Computed properties of Ag2CuIn2 (I4mm)

The starting structure is that of In (I4/mmm), with 2/5 of the In replaced by Ag and 1/5 of the In replaced by Cu in one ordered arrangement.

Our DFT code relaxed the cell in r2SCAN, with our DFT code's soft PAW datasets, plane waves to 500 eV, Gaussian smearing of 0.1 eV. A copy was also relaxed with the hybrid HSE06 (our DFT code), PBEsol (our DFT code) and AM05 (VASP).

Computing times, on virtual CPUs of a shared AMD EPYC server
Method | k-points | One run
r2SCAN (our DFT code) | 11×11×11 | 1.9 min on 1 CPU
r2SCAN (VASP) | 11×11×11 | not given
PBEsol (our DFT code) | 11×11×11 | 67 s on 1 CPU
AM05 (VASP) | 11×11×11 | not given
r2SCAN+rVV10 (our DFT code) | 11×11×11 | 4.6 min on 2 CPUs
HSE06 (our DFT code) | 9×9×9 | 2.5 min on 8 CPUs
One run is the wall time to compute the 5-atom cell from scratch, at fixed geometry with those k-points, plus any analysis of its bands, orbitals and charges, which differs between methods.

A machine-learned potential finds that this structure, once disturbed, distorts and gains at least 27 meV per atom. HSE06 tends to make a metal's bands too wide and its moments too large, so a GGA is often nearer to measurement. The density of states is a broadened average over interpolated bands, and can be 20% or more from the value at the Fermi level itself.

The crystal is tetragonal (I4mm). Its primitive cell in fractional coordinates:
a, b, c = 3.408, 3.408, 8.448 Å; α, β, γ = 101.64°, 78.36°, 90°
Cu 0.5879 0.4121 0.8241
Ag 0.0074 0.9926 0.9853
Ag 0.4145 0.5855 0.1711
In 0.8099 0.1901 0.3802
In 0.1803 0.8197 0.6393

At 0 K, PBEsol finds no imaginary vibration at the zone centre. In r2SCAN it is unstable against its elements.

Formation energy (eV/atom): r2SCAN gives 0.069, HSE06 gives 0.032, PBEsol gives 0.058, AM05 gives 0.053
Volume per atom (Å³): r2SCAN gives 18.81, HSE06 gives 19.19, PBEsol gives 18.30, AM05 gives 18.29
Density of states at E_F (states/eV per atom): r2SCAN gives 0.27, HSE06 gives 0.25, PBEsol gives 0.28, AM05 gives 0.28
Highest phonon at Γ (cm⁻¹): PBEsol gives 155

It has no band gap in r2SCAN. It has none in HSE06 either. The machine-learned potential SevenNet-l3i5 has no result, as it relaxes the parent to another structure.